Cu2VSeS3 (Cm)

This crystal was derived from Cu2VS4 (P-42m) by replacing 25% of the S by Se in an ordered pattern.

VASP relaxed the cell in r2SCAN+D3(BJ), with PBE PAW potentials (S, V_sv, Cu, Se), a 500 eV cutoff, Gaussian smearing of 0.1 eV.

Computing times, on virtual CPUs of a shared Intel Xeon server
Method | k-points | One run
r2SCAN+D3(BJ) (VASP) | 8×8×8 | not given
r2SCAN+D3(BJ) (GPAW) | 8×8×8 | 4.8 min on 8 CPUs
MS0 (VASP) | 8×8×8 | not given
One run is the wall time to compute the 7-atom cell from scratch, at fixed geometry with those k-points, plus any analysis of its bands, orbitals and charges, which differs between methods.

The formation energy's elemental references include the S8 molecule. The density of states is a broadened average over interpolated bands, and can be 20% or more from the value at the Fermi level itself.

Monoclinic, Cm (No. 8), with a = 7.559 Å, b = 7.701 Å, c = 5.004 Å, β = 92.1°
Se 2a (0.760, 0, 0.267)
S 4b (0.496, 0.268, 0.751), 2a (0.242, 0, 0.243)
V 2a (0.001, 0, 0.997)
Cu 4b (0.253, 0.245, 0.995)

Method | Formation energy (eV/atom) | Volume per atom (Å³) | Density of states within 0.4 eV of E_F (states/eV per atom)
r2SCAN+D3(BJ) | −0.583 | 20.79 | 0.58

It has no band gap in r2SCAN+D3(BJ), and the states at the Fermi level are mainly Cu d and S p. The hybrid HSE06+D3(BJ) in the program VASP has no result, as it failed a test of convergence.

Its r2SCAN+D3(BJ) energy of mixing from Cu2VS4 and Cu2VSe4 in the P-42m structure is −3 meV/atom.